Relaxed structures from a DFT study of interstitial C in AlF3 (R-3c)

They can include metastable forms and reference structures, such as a clean host or a free molecule. Learned potentials proposed many of the starting structures, and made any amorphous part.

A periodic cell (16 Al, 1 C and 48 F atoms, charge -2), relaxed in DD-RSH-CAM:
65
Lattice="-4.884 -8.4593 0 -9.768 0 0 -4.884 -2.8198 -8.323" pbc="T T T"
Al -9.841 -11.237 -8.319
Al -12.238 -7.1 -8.29
Al -7.35 -7.031 -8.251
Al -9.812 -2.818 -8.293
F -13.648 -3.84 -7.437
F -11.229 -3.288 -7.364
F -11.139 -8.078 -7.339
F -16.013 -7.98 -7.262
F -8.69 -7.622 -7.302
F -11.983 -5.681 -7.294
F -14.429 -9.882 -7.234
F -9.531 -9.918 -7.211
F -13.573 -7.576 -7.204
F -8.778 -3.76 -7.216
F -6.305 -3.353 -7.233
F -7.216 -5.668 -7.12
Al -12.356 -4.228 -6.337
Al -14.695 -8.476 -6.188
Al -9.793 -8.447 -6.161
Al -7.471 -4.223 -6.12
F -12.724 -2.77 -5.465
F -11.09 -4.851 -5.38
F -10.149 -7.092 -5.299
F -13.491 -5.116 -5.282
F -10.902 -9.431 -5.184
F -15.867 -9.31 -5.246
F -14.961 -7.046 -5.176
F -7.538 -2.763 -5.153
F -8.468 -8.96 -5.104
F -13.366 -8.933 -5.102
F -8.642 -4.984 -5.055
F -6.124 -4.741 -5.091
F -9.882 -2.921 -4.647
Al -12.208 -9.824 -4.094
Al -4.948 -5.644 -4.133
Al -12.215 -1.554 -4.144
Al -10.152 -4.609 -3.971
C -11.022 -2.908 -3.391
F -13.513 -6.522 -3.169
F -11.86 -8.36 -3.13
F -6.22 -6.18 -3.056
F -11.076 -5.912 -3.066
F -4.658 -4.25 -3.078
F -6.22 -2.329 -3.092
F -3.837 -1.918 -3.063
F -7.006 -8.594 -3.012
F -8.702 -6.781 -3.03
F -8.525 -1.757 -2.894
F -8.992 -4.296 -2.72
Al -7.402 -7.124 -2.084
Al -12.149 -6.951 -2.112
Al -9.717 -2.78 -1.978
Al -4.906 -2.829 -2.041
F -13.329 -7.879 -1.061
F -10.133 -1.312 -1.054
F -10.843 -7.474 -1.029
F -6.031 -7.458 -0.968
F -7.658 -5.656 -1.008
F -12.457 -5.576 -1.046
F -6.014 -3.773 -1.04
F -3.564 -3.28 -0.974
F -5.197 -1.413 -1.009
F -8.396 -8.062 -0.911
F -10.845 -3.666 -0.82
F -8.445 -3.172 -0.804

A periodic cell (16 Al and 48 F atoms), relaxed in DD-RSH-CAM:
64
Lattice="-4.884 -8.4593 0 -9.768 0 0 -4.884 -2.8198 -8.323" pbc="T T T"
F -9.012 -7.11 -7.409
F -11.483 -5.566 -7.387
F -8.865 -4.266 -7.408
F -14.282 -9.886 -7.273
F -9.528 -9.822 -7.321
F -16.055 -8.095 -7.273
F -13.626 -7.449 -7.275
F -13.504 -3.778 -7.319
F -6.276 -3.363 -7.319
F -11.269 -8.05 -7.196
F -6.93 -5.755 -7.197
F -11.092 -3.155 -7.197
Al -14.651 -8.477 -6.169
Al -9.858 -8.487 -6.187
Al -7.26 -4.317 -6.18
Al -12.174 -4.175 -6.197
F -8.334 -8.789 -5.421
F -13.204 -5.327 -5.401
F -7.77 -2.846 -5.422
F -15.723 -9.466 -5.198
F -10.849 -9.489 -5.196
F -13.255 -8.909 -5.201
F -14.97 -7.051 -5.198
F -10.117 -7.057 -5.177
F -8.374 -5.261 -5.18
F -10.801 -4.655 -5.176
F -5.902 -4.676 -5.189
F -12.538 -2.807 -5.204
Al -7.389 -9.849 -4.143
Al -9.764 -5.656 -4.125
Al -14.574 -5.619 -4.135
Al -7.329 -1.507 -4.143
F -6.535 -2.631 -3.255
F -3.88 -1.528 -3.262
F -6.913 -8.406 -3.186
F -13.57 -6.768 -3.194
F -4.254 -4.378 -3.228
F -8.825 -1.8 -3.2
F -11.888 -8.523 -3.081
F -8.702 -6.64 -3.113
F -11.148 -6.086 -3.11
F -6.223 -6.072 -3.086
F -9.44 -4.241 -3.115
F -11.185 -2.395 -3.086
Al -12.242 -7.078 -2.126
Al -7.299 -7.093 -2.125
Al -9.756 -2.796 -2.132
F -8.414 -8.082 -1.025
F -13.292 -7.985 -1.023
F -5.986 -7.542 -1.02
F -10.868 -7.422 -1.036
F -7.684 -5.717 -1.038
F -12.545 -5.613 -1.026
F -10.73 -3.824 -1.037
F -8.342 -3.259 -1.033
F -10.029 -1.431 -1.03
F -5.888 -3.957 -0.879
F -3.366 -3.133 -0.906
F -5.37 -1.402 -0.895
Al -4.854 -2.831 -0.116
Al -9.827 -8.365 -0.038
Al -12.064 -4.253 -0.044
Al -7.4 -4.339 -0.033
Al -9.766 -0.017 -0.001

A periodic cell (16 Al, 1 C and 48 F atoms, charge +4), relaxed in HSE06:
65
Lattice="-4.884 -8.4593 0 -9.768 0 0 -4.884 -2.8198 -8.323" pbc="T T T"
F -14.121 -9.913 -7.357
F -16.118 -8.234 -7.393
F -13.689 -7.283 -7.351
F -8.981 -7.128 -7.391
F -11.416 -5.672 -7.377
F -8.897 -4.236 -7.399
F -9.376 -9.817 -7.262
F -11.311 -8.144 -7.266
F -13.553 -3.841 -7.278
F -6.307 -3.283 -7.301
F -6.862 -5.759 -7.211
F -11.19 -3.129 -7.175
Al -14.647 -8.484 -6.432
Al -12.165 -4.402 -6.376
Al -9.84 -8.438 -6.256
Al -7.282 -4.294 -6.22
F -15.601 -9.655 -5.394
F -13.269 -8.67 -5.324
F -15.237 -7.204 -5.295
F -13.276 -5.338 -5.321
F -7.684 -2.787 -5.275
F -10.809 -9.452 -5.164
F -8.274 -8.862 -5.212
F -10.167 -7.02 -5.234
F -8.397 -5.245 -5.226
F -5.902 -4.66 -5.134
F -10.926 -4.527 -5.143
F -4.273 -2.81 -4.894
Al -12.34 -9.722 -4.335
Al -14.724 -5.888 -4.305
Al -16.802 -9.559 -4.195
Al -9.774 -5.631 -4.129
C -4.538 -2.828 -3.618
F -5.815 -2.714 -3.355
F -11.243 -2.408 -3.266
F -13.624 -6.678 -3.219
F -8.692 -6.728 -3.193
F -9.355 -4.199 -3.156
F -8.703 -1.783 -3.223
F -11.841 -8.527 -3.118
F -6.735 -8.345 -3.083
F -11.189 -6.02 -3.13
F -6.22 -5.934 -3.057
F -4.101 -3.964 -3.121
F -3.889 -1.788 -3.076
Al -12.241 -7.039 -2.11
Al -7.344 -7.012 -2.053
Al -9.69 -2.787 -2.127
F -8.402 -8.2 -1.122
F -13.281 -8.027 -1.058
F -7.906 -5.664 -1.086
F -12.663 -5.553 -1.112
F -10.68 -3.854 -1.109
F -8.224 -3.117 -1.081
F -10.127 -1.384 -1.112
F -10.844 -7.362 -1.043
F -5.992 -7.355 -0.941
F -5.823 -3.999 -0.946
F -3.35 -3.058 -0.916
F -5.438 -1.453 -0.918
Al -9.839 -8.386 -0.073
Al -7.393 -4.35 -0.105
Al -12.032 -4.243 -0.1
Al -4.902 -8.433 -0.02
Al -4.837 -2.854 -0.041

A periodic cell (16 Al, 1 C and 48 F atoms, charge +1, net moment 1 μB), relaxed in HSE06:
65
Lattice="-4.884 -8.4593 0 -9.768 0 0 -4.884 -2.8198 -8.323" pbc="T T T"
F -11.146 -8.165 -7.369
F -13.533 -3.951 -7.388
F -14.218 -9.866 -7.287
F -16.03 -8.098 -7.291
F -8.706 -7.414 -7.276
F -11.627 -5.744 -7.345
F -6.902 -5.643 -7.295
F -8.704 -3.852 -7.293
F -9.281 -9.897 -7.243
F -13.573 -7.384 -7.24
F -11.158 -3.18 -7.241
F -6.209 -3.216 -7.245
Al -12.105 -4.41 -6.383
Al -9.76 -8.417 -6.268
Al -14.626 -8.463 -6.249
Al -7.308 -4.247 -6.247
F -13.22 -5.296 -5.262
F -15.71 -9.546 -5.235
F -10.818 -9.404 -5.226
F -13.255 -8.84 -5.175
F -15.051 -7.097 -5.158
F -10.169 -7.004 -5.246
F -8.37 -5.262 -5.228
F -5.934 -4.698 -5.177
F -10.825 -4.555 -5.168
C -13.043 -2.821 -5.201
F -7.645 -2.821 -5.202
F -4.486 -2.821 -5.201
F -8.336 -8.804 -5.14
Al -12.192 -9.855 -4.156
Al -9.742 -5.639 -4.154
Al -14.644 -5.684 -4.134
Al -7.221 -9.691 -4.019
F -8.689 -6.718 -3.164
F -4.397 -4.206 -3.16
F -11.159 -2.462 -3.162
F -6.209 -2.426 -3.159
F -11.786 -8.46 -3.107
F -6.742 -8.358 -3.058
F -13.589 -6.687 -3.128
F -11.147 -6.004 -3.112
F -9.334 -4.237 -3.115
F -8.705 -1.791 -3.111
F -6.263 -5.937 -3.034
F -3.765 -1.69 -3.015
Al -12.173 -7.048 -2.075
Al -9.731 -2.826 -2.076
Al -7.308 -7 -2.037
Al -4.858 -2.821 -2.048
F -13.221 -8.089 -1.055
F -8.322 -8.119 -1.068
F -10.766 -3.865 -1.058
F -5.908 -3.937 -1.127
F -10.174 -1.388 -1.083
F -10.766 -7.417 -1.022
F -5.908 -7.345 -0.953
F -12.581 -5.64 -1.04
F -7.829 -5.641 -1.04
F -8.322 -3.162 -1.012
F -3.453 -3.192 -1.025
F -5.291 -1.434 -0.997
Al -14.626 -8.46 -0.032
Al -9.732 -8.456 -0.004
Al -7.308 -4.282 -0.043
Al -12.173 -4.233 -0.005

A periodic cell (16 Al, 1 C and 48 F atoms, charge +1, net moment 1 μB), relaxed in HSE06:
65
Lattice="-4.884 -8.4593 0 -9.768 0 0 -4.884 -2.8198 -8.323" pbc="T T T"
F -14.351 -9.843 -7.259
F -12.008 -9.522 -7.283
C -11.4 -8.471 -7.283
F -13.625 -7.389 -7.333
F -8.789 -7.416 -7.306
F -11.794 -5.683 -7.259
F -6.942 -5.65 -7.259
F -13.595 -3.888 -7.32
F -8.712 -3.814 -7.284
F -6.231 -3.253 -7.308
F -11.187 -3.198 -7.306
F -9.355 -9.859 -7.23
F -16.104 -8.083 -7.247
Al -14.68 -8.431 -6.216
Al -12.195 -4.209 -6.236
Al -7.303 -4.224 -6.237
Al -9.563 -8.457 -6.1
F -13.169 -8.754 -5.231
F -15.032 -7.017 -5.209
F -10.155 -7.025 -5.24
F -13.208 -5.252 -5.198
F -8.34 -5.243 -5.192
F -10.772 -4.558 -5.202
F -5.887 -4.564 -5.189
F -12.603 -2.763 -5.238
F -7.655 -2.76 -5.235
F -15.6 -9.51 -5.126
F -10.671 -9.469 -5.097
F -8.169 -8.719 -5.143
Al -14.629 -5.609 -4.158
Al -9.754 -5.605 -4.157
Al -12.196 -9.847 -4.13
Al -12.155 -1.421 -4.119
F -8.732 -6.708 -3.16
F -8.8 -1.735 -3.199
F -11.808 -8.444 -3.106
F -13.618 -6.671 -3.123
F -11.173 -5.977 -3.136
F -6.291 -5.989 -3.137
F -9.338 -4.214 -3.098
F -4.469 -4.205 -3.107
F -11.236 -2.545 -3.121
F -6.324 -2.459 -3.084
F -3.861 -1.735 -3.143
F -6.87 -8.489 -3.044
Al -12.194 -7.016 -2.086
Al -7.312 -7.027 -2.114
Al -9.803 -2.78 -2.124
Al -4.859 -2.792 -2.086
F -10.777 -7.382 -1.051
F -7.746 -5.517 -1.146
F -8.347 -2.976 -1.101
F -10.2 -1.347 -1.119
F -13.212 -8.068 -1.034
F -8.329 -8.01 -1.008
F -5.881 -7.325 -1.01
F -12.594 -5.607 -1.045
F -5.889 -3.851 -1.005
F -10.74 -3.84 -1.006
F -3.442 -3.148 -1.04
F -5.254 -1.386 -1.049
Al -7.425 -4.052 -0.143
Al -9.772 -8.438 -0.006
Al -12.197 -4.207 -0.007
Al -9.728 -0.012 -0.028

A periodic cell (16 Al, 1 C and 48 F atoms, charge +4), relaxed in DD-RSH-CAM:
65
Lattice="-4.884 -8.4593 0 -9.768 0 0 -4.884 -2.8198 -8.323" pbc="T T T"
F -14.217 -9.913 -7.376
F -16.068 -8.147 -7.41
F -13.64 -7.354 -7.351
F -8.999 -7.135 -7.391
F -11.44 -5.659 -7.383
F -8.876 -4.241 -7.411
F -9.467 -9.814 -7.257
F -13.486 -3.765 -7.303
F -6.24 -3.386 -7.309
F -11.282 -8.081 -7.227
F -6.932 -5.773 -7.173
F -11.131 -3.195 -7.146
Al -14.646 -8.485 -6.444
Al -12.165 -4.41 -6.384
Al -9.844 -8.438 -6.243
Al -7.272 -4.299 -6.216
F -15.665 -9.57 -5.425
F -13.328 -5.282 -5.371
F -13.317 -8.779 -5.339
F -15.138 -7.193 -5.309
F -7.595 -2.77 -5.327
F -8.315 -8.931 -5.205
F -10.057 -7.021 -5.225
F -8.438 -5.137 -5.208
F -10.832 -9.384 -5.144
F -5.945 -4.706 -5.107
F -10.974 -4.617 -5.14
F -4.289 -2.83 -4.875
Al -12.336 -9.737 -4.345
Al -14.71 -5.882 -4.312
Al -16.815 -9.55 -4.205
Al -9.77 -5.626 -4.126
C -4.566 -2.839 -3.622
F -5.813 -2.646 -3.385
F -11.172 -2.316 -3.281
F -13.556 -6.569 -3.247
F -8.641 -6.616 -3.178
F -8.611 -1.912 -3.234
F -11.962 -8.514 -3.14
F -6.869 -8.349 -3.095
F -11.12 -6.12 -3.124
F -6.166 -6.034 -3.064
F -9.472 -4.207 -3.13
F -4.214 -3.979 -3.132
F -3.867 -1.875 -3.079
Al -12.245 -7.026 -2.12
Al -9.665 -2.784 -2.124
Al -7.346 -7.017 -2.05
F -8.472 -8.127 -1.13
F -13.352 -7.898 -1.071
F -7.782 -5.672 -1.064
F -12.548 -5.524 -1.128
F -10.714 -3.724 -1.082
F -8.251 -3.202 -1.069
F -9.99 -1.361 -1.139
F -10.926 -7.471 -1.032
F -6.051 -7.463 -0.944
F -5.829 -3.96 -0.898
F -3.373 -3.089 -0.896
F -5.402 -1.474 -0.876
Al -9.854 -8.404 -0.074
Al -7.367 -4.352 -0.085
Al -12.029 -4.209 -0.104
Al -4.896 -8.429 -0.024
Al -4.819 -2.861 -0.005

A periodic cell (16 Al, 1 C and 48 F atoms, charge +1, net moment 1 μB), relaxed in DD-RSH-CAM:
65
Lattice="-4.884 -8.4593 0 -9.768 0 0 -4.884 -2.8198 -8.323" pbc="T T T"
F -11.078 -8.078 -7.379
F -13.473 -3.866 -7.408
F -14.348 -9.861 -7.298
F -15.958 -7.98 -7.289
F -8.637 -7.536 -7.274
F -11.735 -5.744 -7.35
F -7.034 -5.642 -7.287
F -8.628 -3.731 -7.29
F -6.144 -3.323 -7.253
F -9.382 -9.91 -7.228
F -13.505 -7.493 -7.228
F -11.093 -3.282 -7.223
Al -12.123 -4.416 -6.386
Al -9.755 -8.424 -6.264
Al -14.625 -8.466 -6.243
Al -7.296 -4.242 -6.245
F -10.049 -6.995 -5.263
F -13.277 -5.227 -5.285
F -15.781 -9.453 -5.242
F -10.854 -9.326 -5.222
F -13.315 -8.969 -5.18
F -8.43 -5.132 -5.222
F -5.971 -4.776 -5.181
F -10.897 -4.648 -5.16
C -13.062 -2.821 -5.201
F -7.504 -2.821 -5.202
F -4.486 -2.821 -5.202
F -8.394 -8.873 -5.117
F -14.932 -7.106 -5.141
Al -12.18 -9.86 -4.157
Al -9.741 -5.636 -4.16
Al -14.639 -5.677 -4.139
Al -7.239 -9.686 -4.017
F -8.621 -6.609 -3.176
F -4.498 -4.192 -3.174
F -11.093 -2.361 -3.181
F -6.144 -2.319 -3.15
F -11.918 -8.461 -3.116
F -6.851 -8.359 -3.052
F -13.52 -6.565 -3.129
F -11.074 -6.122 -3.115
F -9.464 -4.242 -3.104
F -8.629 -1.911 -3.113
F -6.194 -6.024 -3.024
F -3.706 -1.776 -2.994
Al -12.171 -7.051 -2.079
Al -9.731 -2.821 -2.078
Al -7.306 -6.995 -2.039
Al -4.858 -2.823 -2.047
F -13.29 -7.972 -1.06
F -8.395 -8.018 -1.084
F -5.973 -3.846 -1.139
F -10.838 -3.736 -1.057
F -10.057 -1.371 -1.105
F -10.838 -7.545 -1.023
F -12.435 -5.64 -1.041
F -7.721 -5.64 -1.041
F -8.394 -3.263 -0.996
F -3.522 -3.309 -1.02
F -5.174 -1.451 -0.976
F -5.974 -7.435 -0.941
Al -14.626 -8.458 -0.033
Al -7.306 -4.286 -0.041
Al -12.171 -4.231 -0.001
Al -4.847 -0.001 -0.002

A periodic cell (16 Al, 1 C and 48 F atoms, charge +4), relaxed in r2SCAN:
65
Lattice="-4.884 -8.4593 0 -9.768 0 0 -4.884 -2.8198 -8.323" pbc="T T T"
F -14.114 -9.912 -7.353
F -16.123 -8.244 -7.389
F -8.974 -7.123 -7.388
F -11.41 -5.678 -7.377
F -8.904 -4.234 -7.393
F -9.361 -9.818 -7.266
F -11.312 -8.15 -7.265
F -13.689 -7.273 -7.342
F -13.561 -3.856 -7.281
F -6.308 -3.27 -7.295
F -6.855 -5.757 -7.214
F -11.201 -3.119 -7.187
Al -14.646 -8.483 -6.425
Al -12.165 -4.401 -6.375
Al -9.834 -8.439 -6.256
Al -7.283 -4.293 -6.219
F -15.588 -9.655 -5.377
F -13.263 -8.662 -5.321
F -15.247 -7.202 -5.296
F -13.266 -5.343 -5.311
F -7.693 -2.788 -5.271
F -10.802 -9.464 -5.165
F -8.274 -8.857 -5.22
F -10.177 -7.017 -5.235
F -8.386 -5.26 -5.222
F -5.89 -4.65 -5.139
F -10.911 -4.517 -5.149
F -4.273 -2.814 -4.919
Al -12.336 -9.723 -4.33
Al -14.722 -5.887 -4.302
Al -16.809 -9.562 -4.186
Al -9.774 -5.631 -4.128
C -4.548 -2.83 -3.627
F -5.841 -2.716 -3.353
F -11.248 -2.42 -3.255
F -13.632 -6.691 -3.212
F -8.703 -6.744 -3.191
F -9.338 -4.198 -3.159
F -8.706 -1.77 -3.213
F -11.826 -8.52 -3.121
F -6.723 -8.343 -3.078
F -11.205 -6.001 -3.139
F -6.231 -5.929 -3.06
F -4.103 -3.982 -3.121
F -3.89 -1.766 -3.085
Al -12.241 -7.035 -2.111
Al -7.344 -7.012 -2.051
Al -9.693 -2.789 -2.127
F -8.392 -8.212 -1.119
F -13.274 -8.043 -1.063
F -7.922 -5.667 -1.084
F -12.682 -5.553 -1.112
F -10.674 -3.872 -1.113
F -8.222 -3.109 -1.079
F -10.144 -1.387 -1.109
F -10.834 -7.339 -1.047
F -5.823 -4.008 -0.953
F -5.984 -7.34 -0.94
F -3.347 -3.055 -0.922
F -5.442 -1.449 -0.923
Al -9.839 -8.379 -0.075
Al -7.397 -4.351 -0.104
Al -12.033 -4.248 -0.099
Al -4.9 -8.434 -0.021
Al -4.839 -2.855 -0.048

A periodic cell (16 Al, 1 C and 48 F atoms, charge -2), relaxed in r2SCAN:
65
Lattice="-4.884 -8.4593 0 -9.768 0 0 -4.884 -2.8198 -8.323" pbc="T T T"
Al -9.848 -11.219 -8.321
Al -12.238 -7.099 -8.294
Al -7.347 -7.031 -8.254
Al -9.81 -2.821 -8.288
F -13.725 -3.919 -7.412
F -11.217 -8.177 -7.303
F -16.091 -8.117 -7.277
F -8.771 -7.454 -7.278
F -11.866 -5.655 -7.344
F -11.285 -3.166 -7.335
F -14.277 -9.884 -7.226
F -9.406 -9.877 -7.24
F -13.649 -7.437 -7.206
F -8.837 -3.879 -7.222
F -6.371 -3.217 -7.248
F -7.055 -5.663 -7.117
Al -12.363 -4.229 -6.336
Al -14.692 -8.468 -6.191
Al -9.793 -8.437 -6.143
Al -7.452 -4.217 -6.129
F -11.027 -4.828 -5.43
F -12.847 -2.79 -5.418
F -13.419 -5.26 -5.293
F -10.788 -9.565 -5.15
F -15.813 -9.399 -5.245
F -10.308 -7.124 -5.233
F -15.118 -7.04 -5.179
F -7.626 -2.732 -5.188
F -8.382 -8.858 -5.123
F -13.285 -8.803 -5.111
F -6.031 -4.596 -5.1
F -8.58 -5.078 -5.05
F -9.859 -2.93 -4.661
Al -12.194 -9.823 -4.091
Al -4.949 -5.644 -4.134
Al -12.211 -1.559 -4.128
Al -10.137 -4.651 -3.966
C -11.046 -2.963 -3.387
F -13.588 -6.659 -3.167
F -11.729 -8.393 -3.099
F -6.316 -6.037 -3.067
F -11.139 -5.882 -3.067
F -4.502 -4.252 -3.084
F -6.306 -2.477 -3.076
F -3.912 -1.797 -3.073
F -6.903 -8.562 -3.035
F -8.793 -6.854 -3.034
F -8.598 -1.644 -2.906
F -8.92 -4.298 -2.731
Al -7.421 -7.113 -2.094
Al -12.161 -6.974 -2.099
Al -9.728 -2.76 -1.983
Al -4.905 -2.835 -2.041
F -13.271 -7.996 -1.055
F -12.608 -5.574 -1.052
F -10.79 -7.366 -0.997
F -5.97 -7.347 -0.999
F -7.787 -5.681 -0.977
F -5.924 -3.916 -1.031
F -3.477 -3.152 -0.985
F -5.335 -1.424 -1.003
F -10.26 -1.315 -1.036
F -8.341 -8.184 -0.931
F -8.369 -3.08 -0.851
F -10.762 -3.789 -0.818

A periodic cell (16 Al, 1 C and 48 F atoms, charge +3, atomic moments summing to 0.7 μB), relaxed in r2SCAN:
65
Lattice="-4.884 -8.4593 0 -9.768 0 0 -4.884 -2.8198 -8.323" pbc="T T T"
Al -14.605 -11.215 -8.26
Al -14.609 -2.848 -8.306
Al -16.936 -7.229 -8.188
Al -12.184 -7.338 -8.084
F -8.716 -3.951 -7.369
F -14.005 -9.864 -7.294
F -8.721 -7.452 -7.339
F -13.715 -7.345 -7.275
F -11.772 -5.717 -7.34
F -6.891 -5.746 -7.264
F -13.54 -3.941 -7.328
F -6.238 -3.267 -7.274
F -9.274 -9.933 -7.233
F -16.034 -8.365 -7.248
F -11.118 -3.148 -7.182
F -11.188 -8.328 -7.121
Al -7.31 -4.26 -6.258
Al -14.567 -8.554 -6.247
Al -9.656 -8.536 -6.186
Al -12.183 -4.246 -6.21
F -7.736 -2.77 -5.315
F -15.419 -9.716 -5.212
F -8.187 -8.816 -5.195
F -13.113 -8.67 -5.223
F -15.185 -7.214 -5.229
F -10.087 -7.101 -5.217
F -13.267 -5.32 -5.204
F -8.318 -5.266 -5.195
F -10.799 -4.647 -5.174
F -12.618 -2.82 -5.166
F -10.637 -9.585 -5.072
F -5.881 -4.618 -5.13
Al -16.874 -9.856 -4.291
Al -12.214 -9.847 -4.276
Al -14.7 -5.853 -4.28
Al -9.721 -5.684 -4.163
F -6.45 -2.636 -3.2
F -8.76 -1.788 -3.175
F -6.83 -8.519 -3.145
F -13.601 -6.678 -3.148
F -8.654 -6.714 -3.147
F -11.138 -6.076 -3.131
F -9.343 -4.252 -3.078
F -11.271 -2.525 -3.111
F -11.784 -8.59 -3.03
F -6.206 -5.969 -3.043
F -3.841 -3.997 -2.99
F -3.891 -1.794 -3.041
C -4.042 -2.902 -2.299
Al -12.171 -7.059 -2.074
Al -7.294 -7.106 -2.072
Al -9.827 -2.832 -2.138
Al -6.522 -2.57 -1.517
F -3.301 -2.84 -1.199
F -8.382 -8.212 -1.129
F -12.596 -5.558 -1.098
F -8.147 -3.076 -1.109
F -10.108 -1.454 -1.06
F -13.197 -8.103 -1.04
F -5.908 -7.444 -0.995
F -10.766 -7.347 -0.964
F -7.772 -5.698 -0.979
F -10.715 -3.901 -0.978
F -5.555 -1.324 -0.962
F -5.926 -4.055 -0.91

A periodic cell (16 Al, 1 C and 48 F atoms, charge +1, atomic moments summing to 0.7 μB), relaxed in r2SCAN:
65
Lattice="-4.884 -8.4593 0 -9.768 0 0 -4.884 -2.8198 -8.323" pbc="T T T"
F -14.343 -9.844 -7.261
F -12.019 -9.538 -7.284
C -11.401 -8.47 -7.284
F -13.627 -7.38 -7.326
F -8.787 -7.401 -7.3
F -11.781 -5.678 -7.259
F -6.926 -5.649 -7.258
F -13.602 -3.898 -7.316
F -8.718 -3.825 -7.283
F -11.199 -3.189 -7.314
F -6.234 -3.247 -7.307
F -9.347 -9.858 -7.234
F -16.108 -8.092 -7.249
Al -14.68 -8.433 -6.217
Al -12.194 -4.208 -6.235
Al -7.303 -4.223 -6.236
Al -9.572 -8.453 -6.105
F -13.164 -8.747 -5.233
F -15.044 -7.018 -5.208
F -10.166 -7.024 -5.233
F -13.197 -5.26 -5.19
F -8.331 -5.252 -5.189
F -5.878 -4.551 -5.189
F -10.764 -4.543 -5.202
F -12.615 -2.762 -5.238
F -7.67 -2.759 -5.237
F -15.602 -9.523 -5.136
F -10.671 -9.483 -5.104
F -8.171 -8.712 -5.145
Al -14.629 -5.611 -4.157
Al -9.755 -5.604 -4.156
Al -12.197 -9.847 -4.13
Al -12.157 -1.419 -4.121
F -8.74 -6.717 -3.158
F -8.8 -1.721 -3.189
F -11.792 -8.444 -3.105
F -13.626 -6.686 -3.122
F -11.184 -5.966 -3.141
F -6.3 -5.98 -3.142
F -9.326 -4.213 -3.099
F -4.454 -4.206 -3.108
F -11.238 -2.549 -3.123
F -6.327 -2.469 -3.087
F -3.867 -1.723 -3.143
F -6.861 -8.488 -3.046
Al -12.194 -7.016 -2.085
Al -7.312 -7.028 -2.112
Al -9.801 -2.78 -2.123
Al -4.857 -2.792 -2.087
F -10.768 -7.367 -1.052
F -7.757 -5.52 -1.145
F -8.343 -2.975 -1.097
F -5.269 -1.386 -1.052
F -10.209 -1.348 -1.118
F -13.199 -8.074 -1.025
F -8.32 -8.02 -1.003
F -5.876 -7.316 -1.009
F -12.607 -5.606 -1.046
F -10.736 -3.853 -1.013
F -5.883 -3.862 -1.012
F -3.434 -3.134 -1.04
Al -7.416 -4.057 -0.137
Al -9.772 -8.439 -0.007
Al -12.196 -4.206 -0.008
Al -9.728 -0.013 -0.027

A periodic cell (16 Al, 1 C and 48 F atoms, charge -1, atomic moments summing to 0.5 μB), relaxed in r2SCAN:
65
Lattice="-4.884 -8.4593 0 -9.768 0 0 -4.884 -2.8198 -8.323" pbc="T T T"
Al -14.634 -11.251 -8.316
Al -12.189 -7.021 -8.316
F -14.204 -9.834 -7.294
F -9.342 -9.844 -7.29
F -16.1 -8.094 -7.251
F -11.188 -8.104 -7.284
F -13.621 -7.375 -7.28
F -8.745 -7.373 -7.317
F -6.902 -5.605 -7.288
F -13.611 -3.895 -7.315
F -8.738 -3.857 -7.282
F -11.166 -3.137 -7.272
F -6.302 -3.123 -7.278
F -11.782 -5.624 -7.246
Al -14.648 -8.429 -6.244
Al -9.751 -8.43 -6.25
Al -12.197 -4.182 -6.221
Al -7.309 -4.201 -6.248
F -12.75 -2.725 -5.371
F -15.671 -9.454 -5.249
F -10.779 -9.495 -5.204
F -13.209 -8.774 -5.203
F -8.333 -8.728 -5.216
F -15.037 -7.001 -5.212
F -10.16 -7.005 -5.242
F -13.214 -5.25 -5.187
F -8.298 -5.291 -5.219
F -10.733 -4.559 -5.226
F -5.88 -4.547 -5.223
F -7.738 -2.796 -5.209
Al -12.209 -9.851 -4.151
Al -7.356 -9.849 -4.179
Al -9.721 -5.614 -4.157
Al -4.876 -5.604 -4.159
F -4.036 -1.645 -3.173
F -11.775 -8.451 -3.108
F -6.892 -8.397 -3.149
F -13.61 -6.659 -3.122
F -8.725 -6.741 -3.149
F -11.103 -6.093 -3.138
F -6.312 -5.966 -3.136
F -9.171 -4.324 -3.062
F -4.605 -4.206 -3.104
F -12.01 -3.885 -3.122
C -11.298 -2.649 -3.122
F -6.358 -2.47 -3.095
F -8.712 -1.712 -3.098
Al -12.18 -7.028 -2.084
Al -7.308 -7.039 -2.092
Al -9.734 -2.838 -2.064
Al -4.884 -2.769 -2.086
F -12.59 -5.61 -1.057
F -13.199 -8.069 -1.039
F -8.321 -8.096 -1.035
F -10.763 -7.365 -1.018
F -5.876 -7.369 -1.041
F -7.712 -5.625 -1.038
F -5.872 -3.849 -1.009
F -8.276 -3.125 -1.025
F -3.464 -3.115 -1.016
F -10.122 -1.387 -0.987
F -5.31 -1.379 -1.015
F -10.634 -3.95 -0.873
Al -14.626 -8.444 0
Al -12.174 -4.197 -0.023
